Relaxed structures: NbCo2Al

In NbCo2Al, one Co atom in 16 was replaced by Mg, Pb or Bi. All runs used one cell of 32 atoms, in which the atoms and the lattice relaxed.

Mg substituting for Co in NbCo2Al (Fm-3m), 1 in 16, spin-polarized, relaxed in r2SCAN (VASP):
{"group": "F-43m", "cell": {"a": 11.926}, "sites": [["Al", "16e", 0.1238, 0.1238, 0.3762], ["Al", "16e", 0.1284, 0.1284, 0.8716], ["Co", "4b", 0, 0, 0.5], ["Co", "4c", 0.25, 0.25, 0.25], ["Co", "4d", 0.25, 0.25, 0.75], ["Co", "24f", 0, 0, 0.2479], ["Co", "24g", 0.0013, 0.25, 0.75], ["Mg", "4a", 0, 0, 0], ["Nb", "16e", 0.1245, 0.1245, 0.6245], ["Nb", "16e", 0.1286, 0.1286, 0.1286]]}

Mg substituting for Co in NbCo2Al (Fm-3m), 1 in 16, spin-polarized, relaxed in PBEsol (VASP):
{"group": "F-43m", "cell": {"a": 11.847}, "sites": [["Al", "16e", 0.1236, 0.1236, 0.3764], ["Al", "16e", 0.1286, 0.1286, 0.8714], ["Co", "4b", 0, 0, 0.5], ["Co", "4c", 0.25, 0.25, 0.25], ["Co", "4d", 0.25, 0.25, 0.75], ["Co", "24f", 0, 0, 0.2473], ["Co", "24g", 0.0016, 0.25, 0.75], ["Mg", "4a", 0, 0, 0], ["Nb", "16e", 0.1243, 0.1243, 0.6243], ["Nb", "16e", 0.1291, 0.1291, 0.1291]]}

Pb substituting for Co in NbCo2Al (Fm-3m), 1 in 16, spin-polarized, relaxed in r2SCAN (VASP):
{"group": "F-43m", "cell": {"a": 12.023}, "sites": [["Al", "16e", 0.1231, 0.1231, 0.3769], ["Al", "16e", 0.1327, 0.1327, 0.8673], ["Co", "4b", 0, 0, 0.5], ["Co", "4c", 0.25, 0.25, 0.25], ["Co", "4d", 0.25, 0.25, 0.75], ["Co", "24f", 0, 0, 0.2496], ["Co", "24g", 0.0016, 0.25, 0.75], ["Nb", "16e", 0.1236, 0.1236, 0.6236], ["Nb", "16e", 0.132, 0.132, 0.132], ["Pb", "4a", 0, 0, 0]]}

Pb substituting for Co in NbCo2Al (Fm-3m), 1 in 16, spin-polarized, relaxed in PBEsol (VASP):
{"group": "F-43m", "cell": {"a": 11.927}, "sites": [["Al", "16e", 0.123, 0.123, 0.377], ["Al", "16e", 0.1328, 0.1328, 0.8672], ["Co", "4b", 0, 0, 0.5], ["Co", "4c", 0.25, 0.25, 0.25], ["Co", "4d", 0.25, 0.25, 0.75], ["Co", "24f", 0, 0, 0.2498], ["Co", "24g", 0.0027, 0.25, 0.75], ["Nb", "16e", 0.1236, 0.1236, 0.6236], ["Nb", "16e", 0.1328, 0.1328, 0.1328], ["Pb", "4a", 0, 0, 0]]}

Bi substituting for Co in NbCo2Al (Fm-3m), 1 in 16, spin-polarized, relaxed in r2SCAN (VASP):
{"group": "F-43m", "cell": {"a": 12.043}, "sites": [["Al", "16e", 0.1231, 0.1231, 0.3769], ["Al", "16e", 0.1343, 0.1343, 0.8657], ["Bi", "4a", 0, 0, 0], ["Co", "4b", 0, 0, 0.5], ["Co", "4c", 0.25, 0.25, 0.25], ["Co", "4d", 0.25, 0.25, 0.75], ["Co", "24f", 0, 0, 0.2493], ["Co", "24g", 0.0016, 0.25, 0.75], ["Nb", "16e", 0.1233, 0.1233, 0.6233], ["Nb", "16e", 0.1322, 0.1322, 0.1322]]}

Bi substituting for Co in NbCo2Al (Fm-3m), 1 in 16, spin-polarized, relaxed in PBEsol (VASP):
{"group": "F-43m", "cell": {"a": 11.941}, "sites": [["Al", "16e", 0.123, 0.123, 0.377], ["Al", "16e", 0.134, 0.134, 0.866], ["Bi", "4a", 0, 0, 0], ["Co", "4b", 0, 0, 0.5], ["Co", "4c", 0.25, 0.25, 0.25], ["Co", "4d", 0.25, 0.25, 0.75], ["Co", "24f", 0, 0, 0.2507], ["Co", "24g", 0.0032, 0.25, 0.75], ["Nb", "16e", 0.1234, 0.1234, 0.6234], ["Nb", "16e", 0.1333, 0.1333, 0.1333]]}
